Relaxed structures: BaLaFeBiO6

In BaLaFeBiO6, every Bi atom was replaced by As, Nb, Sb or Ta. Each began in the structure of BaLaFeBiO6, and the atoms and the lattice relaxed within its symmetry.

BaLaFeBiO6 (Cm), spin-polarized, relaxed in PBEsol (VASP):
{"group": "Cm", "cell": {"a": 9.978, "b": 5.812, "c": 5.866, "beta": 124.45}, "sites": [["Ba", "2a", 0.4985, 0.5, 0.9985], ["Bi", "2a", 0.2504, 0.5, 0.2567], ["Fe", "2a", 0.2496, 0, 0.7541], ["La", "2a", 0.004, 0.5, 0.5297], ["O", "2a", 0.0183, 0, 0.4585], ["O", "2a", 0.48, 0, 0.0964], ["O", "4b", 0.2019, 0.2525, 0.9153], ["O", "4b", 0.303, 0.2198, 0.5595]]}

BaLaFeAsO6 (Cm), spin-polarized, relaxed in PBEsol (VASP):
{"group": "Cm", "cell": {"a": 9.614, "b": 5.571, "c": 5.593, "beta": 125.3}, "sites": [["As", "2a", 0.253, 0.5, 0.2487], ["Ba", "2a", 0.0018, 0, 0.9973], ["Fe", "2a", 0.2535, 0, 0.7455], ["La", "2a", 0.0017, 0.5, 0.4886], ["O", "2a", 0.0087, 0.5, 0.9331], ["O", "2a", 0.4917, 0.5, 0.5223], ["O", "4b", 0.2206, 0.2696, 0.4724], ["O", "4b", 0.2795, 0.245, 0.0487]]}

BaLaFeNbO6 (Cm), spin-polarized, relaxed in PBEsol (VASP):
{"group": "Cm", "cell": {"a": 9.785, "b": 5.677, "c": 5.702, "beta": 125.63}, "sites": [["Ba", "2a", 0.0011, 0, 0.9974], ["Fe", "2a", 0.2512, 0, 0.7475], ["La", "2a", 0.0033, 0.5, 0.4858], ["Nb", "2a", 0.2521, 0.5, 0.2488], ["O", "2a", 0.0063, 0.5, 0.9143], ["O", "2a", 0.4967, 0.5, 0.539], ["O", "4b", 0.2134, 0.2673, 0.4688], ["O", "4b", 0.2865, 0.2406, 0.0535]]}

BaLaFeSbO6 (Cm), spin-polarized, relaxed in PBEsol (VASP):
{"group": "Cm", "cell": {"a": 9.87, "b": 5.719, "c": 5.738, "beta": 125.42}, "sites": [["Ba", "2a", 0.0018, 0, 0.9983], ["Fe", "2a", 0.2518, 0, 0.7432], ["La", "2a", 0.0014, 0.5, 0.4821], ["O", "2a", 0.0048, 0.5, 0.907], ["O", "2a", 0.4984, 0.5, 0.5464], ["O", "4b", 0.2088, 0.2676, 0.469], ["O", "4b", 0.2915, 0.2357, 0.0576], ["Sb", "2a", 0.2517, 0.5, 0.2471]]}

BaLaFeTaO6 (Cm), spin-polarized, relaxed in PBEsol (VASP):
{"group": "Cm", "cell": {"a": 9.811, "b": 5.686, "c": 5.719, "beta": 125.63}, "sites": [["Ba", "2a", 0.0008, 0, 0.9973], ["Fe", "2a", 0.2509, 0, 0.7474], ["La", "2a", 0.0033, 0.5, 0.4854], ["O", "2a", 0.0075, 0.5, 0.9138], ["O", "2a", 0.4961, 0.5, 0.5404], ["O", "4b", 0.2124, 0.2678, 0.4666], ["O", "4b", 0.2875, 0.2409, 0.0556], ["Ta", "2a", 0.252, 0.5, 0.2487]]}

BaLaFeTaO6 (Cm), held on the lattice of BaLaFeBiO6, spin-polarized, relaxed in r2SCAN (VASP):
{"group": "Cm", "cell": {"a": 10.065, "b": 5.871, "c": 5.891, "beta": 124.99}, "sites": [["Ba", "2a", 0.0002, 0, 0.9972], ["Fe", "2a", 0.2527, 0.5, 0.2512], ["La", "2a", 0.4945, 0, 0.4716], ["O", "2a", 0.0111, 0, 0.5602], ["O", "2a", 0.4826, 0, 0.8755], ["O", "4b", 0.2089, 0.2584, 0.4855], ["O", "4b", 0.2915, 0.2262, 0.0426], ["Ta", "2a", 0.2475, 0, 0.7446]]}

BaLaFeTaO6 (Cm), held on the lattice of BaLaFeBiO6, spin-polarized, relaxed in PBEsol (VASP):
{"group": "Cm", "cell": {"a": 9.978, "b": 5.811, "c": 5.866, "beta": 124.42}, "sites": [["Ba", "2a", 0.4992, 0.5, 0.0004], ["Fe", "2a", 0.2444, 0, 0.7458], ["La", "2a", 0.0063, 0.5, 0.5315], ["O", "2a", 0.0159, 0.5, 0.1215], ["O", "2a", 0.4923, 0.5, 0.4422], ["O", "4b", 0.2093, 0.272, 0.9566], ["O", "4b", 0.2909, 0.2424, 0.5171], ["Ta", "2a", 0.2521, 0.5, 0.2547]]}
